Relaxed structures: Nb3Co2Cu

A uniaxial stress strained Nb3Co2Cu along [11-20]. Positive strain is tensile. The atoms and the rest of the lattice relaxed, so that the only stress is the imposed one.

Nb3Co2Cu (P-3m1), relaxed in AM05 (VASP):
{"group": "P-3m1", "cell": {"a": 4.281, "c": 5.313}, "sites": [["Co", "2d", "1/3", "2/3", 0.7716], ["Cu", "1a", 0, 0, 0], ["Nb", "1b", 0, 0, 0.5], ["Nb", "2d", "1/3", "2/3", 0.2721]]}

Nb3Co2Cu (P-3m1), relaxed in OFR2 (VASP):
{"group": "P-3m1", "cell": {"a": 4.273, "c": 5.312}, "sites": [["Co", "2d", "1/3", "2/3", 0.772], ["Cu", "1a", 0, 0, 0], ["Nb", "1b", 0, 0, 0.5], ["Nb", "2d", "1/3", "2/3", 0.2734]]}

Nb3Co2Cu (P-3m1), relaxed in HSE06 (our DFT code):
{"group": "P-3m1", "cell": {"a": 4.262, "c": 5.359}, "sites": [["Co", "2d", "1/3", "2/3", 0.7833], ["Cu", "1a", 0, 0, 0], ["Nb", "1b", 0, 0, 0.5], ["Nb", "2d", "1/3", "2/3", 0.2789]]}

Nb3Co2Cu (P-3m1), relaxed in HISS (our DFT code):
{"group": "P-3m1", "cell": {"a": 4.248, "c": 5.359}, "sites": [["Co", "2d", "1/3", "2/3", 0.7989], ["Cu", "1a", 0, 0, 0], ["Nb", "1b", 0, 0, 0.5], ["Nb", "2d", "1/3", "2/3", 0.2818]]}

Nb3Co2Cu (P-3m1), relaxed in optB88-vdW (CP2K):
{"group": "P-3m1", "cell": {"a": 4.336, "c": 5.382}, "sites": [["Co", "2d", "1/3", "2/3", 0.7691], ["Cu", "1a", 0, 0, 0], ["Nb", "1b", 0, 0, 0.5], ["Nb", "2d", "1/3", "2/3", 0.2731]]}

Nb3Co2Cu (P-3m1), -2% uniaxial strain along [11-20], relaxed in r2SCAN (our DFT code):
{"group": "C2/m", "cell": {"a": 7.505, "b": 4.206, "c": 5.366, "beta": 90.83}, "sites": [["Co", "4i", 0.1615, 0.5, 0.2251], ["Cu", "2a", 0, 0, 0], ["Nb", "2c", 0, 0, 0.5], ["Nb", "4i", 0.1702, 0.5, 0.7266]]}

Nb3Co2Cu (P-3m1), -2% uniaxial strain along [11-20], relaxed in PBEsol (our DFT code):
{"group": "C2/m", "cell": {"a": 7.468, "b": 4.184, "c": 5.327, "beta": 90.87}, "sites": [["Co", "4i", 0.161, 0.5, 0.2272], ["Cu", "2a", 0, 0, 0], ["Nb", "2c", 0, 0, 0.5], ["Nb", "4i", 0.1704, 0.5, 0.7273]]}

Nb3Co2Cu (P-3m1), -2% uniaxial strain along [11-20], relaxed in r2SCAN+rVV10 (our DFT code):
{"group": "C2/m", "cell": {"a": 7.485, "b": 4.194, "c": 5.347, "beta": 90.97}, "sites": [["Co", "4i", 0.1608, 0.5, 0.2243], ["Cu", "2a", 0, 0, 0], ["Nb", "2c", 0, 0, 0.5], ["Nb", "4i", 0.1706, 0.5, 0.7268]]}

Nb3Co2Cu (P-3m1), -2% uniaxial strain along [11-20], relaxed in HSE06 (our DFT code):
{"group": "C2/m", "cell": {"a": 7.442, "b": 4.177, "c": 5.386, "beta": 90.82}, "sites": [["Co", "4i", 0.163, 0.5, 0.2154], ["Cu", "2a", 0, 0, 0], ["Nb", "2c", 0, 0, 0.5], ["Nb", "4i", 0.1696, 0.5, 0.7221]]}

Nb3Co2Cu (P-3m1), -2% uniaxial strain along [11-20], relaxed in HISS (our DFT code):
{"group": "C2/m", "cell": {"a": 7.409, "b": 4.163, "c": 5.386, "beta": 90.04}, "sites": [["Co", "4i", 0.1664, 0.5, 0.7998], ["Cu", "2a", 0, 0, 0], ["Nb", "2c", 0, 0, 0.5], ["Nb", "4i", 0.1674, 0.5, 0.2806]]}

Nb3Co2Cu (P-3m1), -1% uniaxial strain along [11-20], relaxed in r2SCAN (our DFT code):
{"group": "C2/m", "cell": {"a": 7.466, "b": 4.249, "c": 5.355, "beta": 90.36}, "sites": [["Co", "4i", 0.1643, 0.5, 0.2258], ["Cu", "2a", 0, 0, 0], ["Nb", "2c", 0, 0, 0.5], ["Nb", "4i", 0.1683, 0.5, 0.7262]]}

Nb3Co2Cu (P-3m1), -1% uniaxial strain along [11-20], relaxed in PBEsol (our DFT code):
{"group": "C2/m", "cell": {"a": 7.428, "b": 4.226, "c": 5.317, "beta": 90.38}, "sites": [["Co", "4i", 0.1641, 0.5, 0.2277], ["Cu", "2a", 0, 0, 0], ["Nb", "2c", 0, 0, 0.5], ["Nb", "4i", 0.1683, 0.5, 0.7269]]}

Nb3Co2Cu (P-3m1), -1% uniaxial strain along [11-20], relaxed in r2SCAN+rVV10 (our DFT code):
{"group": "C2/m", "cell": {"a": 7.445, "b": 4.237, "c": 5.337, "beta": 90.42}, "sites": [["Co", "4i", 0.164, 0.5, 0.2248], ["Cu", "2a", 0, 0, 0], ["Nb", "2c", 0, 0, 0.5], ["Nb", "4i", 0.1684, 0.5, 0.7263]]}

Nb3Co2Cu (P-3m1), -1% uniaxial strain along [11-20], relaxed in HSE06 (our DFT code):
{"group": "C2/m", "cell": {"a": 7.411, "b": 4.219, "c": 5.372, "beta": 90.31}, "sites": [["Co", "4i", 0.1651, 0.5, 0.216], ["Cu", "2a", 0, 0, 0], ["Nb", "2c", 0, 0, 0.5], ["Nb", "4i", 0.1679, 0.5, 0.7215]]}

Nb3Co2Cu (P-3m1), -1% uniaxial strain along [11-20], relaxed in HISS (our DFT code):
{"group": "C2/m", "cell": {"a": 7.383, "b": 4.206, "c": 5.372, "beta": 90.01}, "sites": [["Co", "4i", 0.1665, 0.5, 0.7992], ["Cu", "2a", 0, 0, 0], ["Nb", "2c", 0, 0, 0.5], ["Nb", "4i", 0.1671, 0.5, 0.2812]]}

Nb3Co2Cu (P-3m1), +1% uniaxial strain along [11-20], relaxed in r2SCAN (our DFT code):
{"group": "C2/m", "cell": {"a": 7.406, "b": 4.335, "c": 5.328, "beta": 90.27}, "sites": [["Co", "4i", 0.1686, 0.5, 0.7722], ["Cu", "2a", 0, 0, 0], ["Nb", "2c", 0, 0, 0.5], ["Nb", "4i", 0.1654, 0.5, 0.2738]]}

Nb3Co2Cu (P-3m1), +1% uniaxial strain along [11-20], relaxed in PBEsol (our DFT code):
{"group": "C2/m", "cell": {"a": 7.365, "b": 4.312, "c": 5.292, "beta": 90.29}, "sites": [["Co", "4i", 0.1688, 0.5, 0.7706], ["Cu", "2a", 0, 0, 0], ["Nb", "2c", 0, 0, 0.5], ["Nb", "4i", 0.1653, 0.5, 0.273]]}

Nb3Co2Cu (P-3m1), +1% uniaxial strain along [11-20], relaxed in r2SCAN+rVV10 (our DFT code):
{"group": "C2/m", "cell": {"a": 7.384, "b": 4.322, "c": 5.31, "beta": 90.3}, "sites": [["Co", "4i", 0.1688, 0.5, 0.7732], ["Cu", "2a", 0, 0, 0], ["Nb", "2c", 0, 0, 0.5], ["Nb", "4i", 0.1653, 0.5, 0.2735]]}

Nb3Co2Cu (P-3m1), +1% uniaxial strain along [11-20], relaxed in HSE06 (our DFT code):
{"group": "C2/m", "cell": {"a": 7.357, "b": 4.305, "c": 5.345, "beta": 90.25}, "sites": [["Co", "4i", 0.168, 0.5, 0.782], ["Cu", "2a", 0, 0, 0], ["Nb", "2c", 0, 0, 0.5], ["Nb", "4i", 0.1656, 0.5, 0.279]]}

Nb3Co2Cu (P-3m1), +1% uniaxial strain along [11-20], relaxed in HISS (our DFT code):
{"group": "C2/m", "cell": {"a": 7.336, "b": 4.291, "c": 5.346, "beta": 90.02}, "sites": [["Co", "4i", 0.1667, 0.5, 0.2015], ["Cu", "2a", 0, 0, 0], ["Nb", "2c", 0, 0, 0.5], ["Nb", "4i", 0.1663, 0.5, 0.7177]]}

Nb3Co2Cu (P-3m1), +2% uniaxial strain along [11-20], relaxed in r2SCAN (our DFT code):
{"group": "C2/m", "cell": {"a": 7.381, "b": 4.378, "c": 5.313, "beta": 90.44}, "sites": [["Co", "4i", 0.1702, 0.5, 0.7708], ["Cu", "2a", 0, 0, 0], ["Nb", "2c", 0, 0, 0.5], ["Nb", "4i", 0.1643, 0.5, 0.2734]]}

Nb3Co2Cu (P-3m1), +2% uniaxial strain along [11-20], relaxed in PBEsol (our DFT code):
{"group": "C2/m", "cell": {"a": 7.339, "b": 4.354, "c": 5.278, "beta": 90.51}, "sites": [["Co", "4i", 0.1707, 0.5, 0.7694], ["Cu", "2a", 0, 0, 0], ["Nb", "2c", 0, 0, 0.5], ["Nb", "4i", 0.1641, 0.5, 0.2726]]}

Nb3Co2Cu (P-3m1), +2% uniaxial strain along [11-20], relaxed in AM05 (VASP):
{"group": "C2/m", "cell": {"a": 7.359, "b": 4.367, "c": 5.286, "beta": 90.47}, "sites": [["Co", "4i", 0.1707, 0.5, 0.7693], ["Cu", "2a", 0, 0, 0], ["Nb", "2c", 0, 0, 0.5], ["Nb", "4i", 0.164, 0.5, 0.2714]]}

Nb3Co2Cu (P-3m1), +2% uniaxial strain along [11-20], relaxed in r2SCAN+rVV10 (our DFT code):
{"group": "C2/m", "cell": {"a": 7.359, "b": 4.365, "c": 5.296, "beta": 90.5}, "sites": [["Co", "4i", 0.1705, 0.5, 0.7717], ["Cu", "2a", 0, 0, 0], ["Nb", "2c", 0, 0, 0.5], ["Nb", "4i", 0.1642, 0.5, 0.2731]]}

Nb3Co2Cu (P-3m1), +2% uniaxial strain along [11-20], relaxed in OFR2 (VASP):
{"group": "C2/m", "cell": {"a": 7.345, "b": 4.359, "c": 5.285, "beta": 90.5}, "sites": [["Co", "4i", 0.1706, 0.5, 0.7698], ["Cu", "2a", 0, 0, 0], ["Nb", "2c", 0, 0, 0.5], ["Nb", "4i", 0.1641, 0.5, 0.2727]]}

Nb3Co2Cu (P-3m1), +2% uniaxial strain along [11-20], relaxed in HSE06 (our DFT code):
{"group": "C2/m", "cell": {"a": 7.34, "b": 4.347, "c": 5.329, "beta": 90.48}, "sites": [["Co", "4i", 0.1692, 0.5, 0.7783], ["Cu", "2a", 0, 0, 0], ["Nb", "2c", 0, 0, 0.5], ["Nb", "4i", 0.1646, 0.5, 0.2791]]}

Nb3Co2Cu (P-3m1), +2% uniaxial strain along [11-20], relaxed in HISS (our DFT code):
{"group": "C2/m", "cell": {"a": 7.314, "b": 4.333, "c": 5.334, "beta": 90.02}, "sites": [["Co", "4i", 0.1671, 0.5, 0.7983], ["Cu", "2a", 0, 0, 0], ["Nb", "2c", 0, 0, 0.5], ["Nb", "4i", 0.1657, 0.5, 0.2826]]}

Nb3Co2Cu (P-3m1), +2% uniaxial strain along [11-20], relaxed in optB88-vdW (CP2K):
{"group": "C2/m", "cell": {"a": 7.452, "b": 4.422, "c": 5.355, "beta": 90.45}, "sites": [["Co", "4i", 0.17, 0.5, 0.7677], ["Cu", "2a", 0, 0, 0], ["Nb", "2c", 0, 0, 0.5], ["Nb", "4i", 0.1644, 0.5, 0.2727]]}

Nb3Co2Cu (P-3m1), +2% uniaxial strain along [11-20], other dimensions held, relaxed in r2SCAN (our DFT code):
{"group": "C2/m", "cell": {"a": 7.434, "b": 4.378, "c": 5.342, "beta": 90.0}, "sites": [["Co", "4i", 0.1684, 0.5, 0.2302], ["Cu", "2a", 0, 0, 0], ["Nb", "2c", 0, 0, 0.5], ["Nb", "4i", 0.1657, 0.5, 0.726]]}

Nb3Co2Cu (P-3m1), +2% uniaxial strain along [11-20], other dimensions held, relaxed in PBEsol (our DFT code):
{"group": "C2/m", "cell": {"a": 7.394, "b": 4.354, "c": 5.305, "beta": 90.0}, "sites": [["Co", "4i", 0.1686, 0.5, 0.2316], ["Cu", "2a", 0, 0, 0], ["Nb", "2c", 0, 0, 0.5], ["Nb", "4i", 0.1656, 0.5, 0.7268]]}

Nb3Co2Cu (P-3m1), +2% uniaxial strain along [11-20], other dimensions held, relaxed in r2SCAN+rVV10 (our DFT code):
{"group": "C2/m", "cell": {"a": 7.412, "b": 4.365, "c": 5.325, "beta": 90.0}, "sites": [["Co", "4i", 0.1684, 0.5, 0.2292], ["Cu", "2a", 0, 0, 0], ["Nb", "2c", 0, 0, 0.5], ["Nb", "4i", 0.1657, 0.5, 0.7264]]}

Nb3Co2Cu (P-3m1), +2% uniaxial strain along [11-20], other dimensions held, relaxed in HSE06 (our DFT code):
{"group": "C2/m", "cell": {"a": 7.382, "b": 4.347, "c": 5.36, "beta": 90.0}, "sites": [["Co", "4i", 0.1675, 0.5, 0.2228], ["Cu", "2a", 0, 0, 0], ["Nb", "2c", 0, 0, 0.5], ["Nb", "4i", 0.1661, 0.5, 0.7203]]}

Nb3Co2Cu (P-3m1), +2% uniaxial strain along [11-20], other dimensions held, relaxed in HISS (our DFT code):
{"group": "C2/m", "cell": {"a": 7.359, "b": 4.333, "c": 5.358, "beta": 90.0}, "sites": [["Co", "4i", 0.1668, 0.5, 0.2019], ["Cu", "2a", 0, 0, 0], ["Nb", "2c", 0, 0, 0.5], ["Nb", "4i", 0.166, 0.5, 0.7173]]}
